Relaxed structures: In3BP4

Biaxial strain was applied to In3BP4 in the (001) plane. Positive strain is tensile. Indices refer to the conventional cell of the ordered crystal (Imm2). The atoms and the rest of the lattice relaxed, so that the only stress is the imposed one.

In3BP4 (Imm2), -2.4% biaxial strain in the (001) plane, relaxed in r2SCAN (VASP):
{"group": "Imm2", "cell": {"a": 3.733, "b": 11.665, "c": 8.2}, "sites": [["B", "2b", 0, 0.5, 0.6471], ["In", "2a", 0, 0, 0.7333], ["In", "4d", 0, 0.2222, 0.3237], ["P", "2a", 0, 0, 0.2655], ["P", "2b", 0, 0.5, 0.4287], ["P", "4d", 0, 0.2048, 0.639]]}

In3BP4 (Imm2), -2.4% biaxial strain in the (001) plane, relaxed in PBEsol (GPAW):
{"group": "Imm2", "cell": {"a": 3.694, "b": 11.483, "c": 8.243}, "sites": [["B", "2b", 0, 0.5, 0.6477], ["In", "2a", 0, 0, 0.7293], ["In", "4d", 0, 0.2238, 0.3268], ["P", "2a", 0, 0, 0.2645], ["P", "2b", 0, 0.5, 0.4286], ["P", "4d", 0, 0.2067, 0.6382]]}

In3BP4 (Imm2), -1.2% biaxial strain in the (001) plane, relaxed in r2SCAN (VASP):
{"group": "Imm2", "cell": {"a": 3.779, "b": 11.808, "c": 8.109}, "sites": [["B", "2b", 0, 0.5, 0.6482], ["In", "2a", 0, 0, 0.7338], ["In", "4d", 0, 0.2211, 0.3212], ["P", "2a", 0, 0, 0.268], ["P", "2b", 0, 0.5, 0.4277], ["P", "4d", 0, 0.2042, 0.64]]}

In3BP4 (Imm2), -1.2% biaxial strain in the (001) plane, relaxed in PBEsol (GPAW):
{"group": "Imm2", "cell": {"a": 3.739, "b": 11.624, "c": 8.137}, "sites": [["B", "2b", 0, 0.5, 0.6493], ["In", "2a", 0, 0, 0.7306], ["In", "4d", 0, 0.2226, 0.3236], ["P", "2a", 0, 0, 0.2673], ["P", "2b", 0, 0.5, 0.4278], ["P", "4d", 0, 0.2057, 0.6389]]}

In3BP4 (Imm2), +1.2% biaxial strain in the (001) plane, relaxed in r2SCAN (VASP):
{"group": "Imm2", "cell": {"a": 3.871, "b": 12.095, "c": 7.93}, "sites": [["B", "2b", 0, 0.5, 0.6504], ["In", "2a", 0, 0, 0.733], ["In", "4d", 0, 0.2192, 0.3166], ["P", "2a", 0, 0, 0.2734], ["P", "2b", 0, 0.5, 0.4252], ["P", "4d", 0, 0.2038, 0.6424]]}

In3BP4 (Imm2), +1.2% biaxial strain in the (001) plane, relaxed in PBEsol (GPAW):
{"group": "Imm2", "cell": {"a": 3.83, "b": 11.906, "c": 7.93}, "sites": [["B", "2b", 0, 0.5, 0.6526], ["In", "2a", 0, 0, 0.7307], ["In", "4d", 0, 0.2203, 0.3178], ["P", "2a", 0, 0, 0.2735], ["P", "2b", 0, 0.5, 0.4258], ["P", "4d", 0, 0.2045, 0.6408]]}

In3BP4 (Imm2), +2.4% biaxial strain in the (001) plane, relaxed in r2SCAN (VASP):
{"group": "Imm2", "cell": {"a": 3.917, "b": 12.238, "c": 7.83}, "sites": [["B", "2b", 0, 0.5, 0.6517], ["In", "2a", 0, 0, 0.7313], ["In", "4d", 0, 0.2183, 0.3144], ["P", "2a", 0, 0, 0.2769], ["P", "2b", 0, 0.5, 0.4237], ["P", "4d", 0, 0.2039, 0.6438]]}

In3BP4 (Imm2), +2.4% biaxial strain in the (001) plane, relaxed in PBEsol (GPAW):
{"group": "Imm2", "cell": {"a": 3.876, "b": 12.048, "c": 7.823}, "sites": [["B", "2b", 0, 0.5, 0.6544], ["In", "2a", 0, 0, 0.7294], ["In", "4d", 0, 0.2193, 0.315], ["P", "2a", 0, 0, 0.2775], ["P", "2b", 0, 0.5, 0.4247], ["P", "4d", 0, 0.2043, 0.642]]}

In3BP4 (Imm2), +2.4% biaxial strain in the (001) plane, other dimensions held, relaxed in r2SCAN (VASP):
{"group": "Imm2", "cell": {"a": 3.917, "b": 12.238, "c": 8.02}, "sites": [["B", "2b", 0, 0.5, 0.6474], ["In", "2a", 0, 0, 0.7365], ["In", "4d", 0, 0.2184, 0.3167], ["P", "2a", 0, 0, 0.2698], ["P", "2b", 0, 0.5, 0.4245], ["P", "4d", 0, 0.2032, 0.6442]]}

In3BP4 (Imm2), +2.4% biaxial strain in the (001) plane, other dimensions held, relaxed in PBEsol (GPAW):
{"group": "Imm2", "cell": {"a": 3.876, "b": 12.048, "c": 8.034}, "sites": [["B", "2b", 0, 0.5, 0.6493], ["In", "2a", 0, 0, 0.7347], ["In", "4d", 0, 0.2194, 0.3181], ["P", "2a", 0, 0, 0.2692], ["P", "2b", 0, 0.5, 0.4252], ["P", "4d", 0, 0.2038, 0.6427]]}
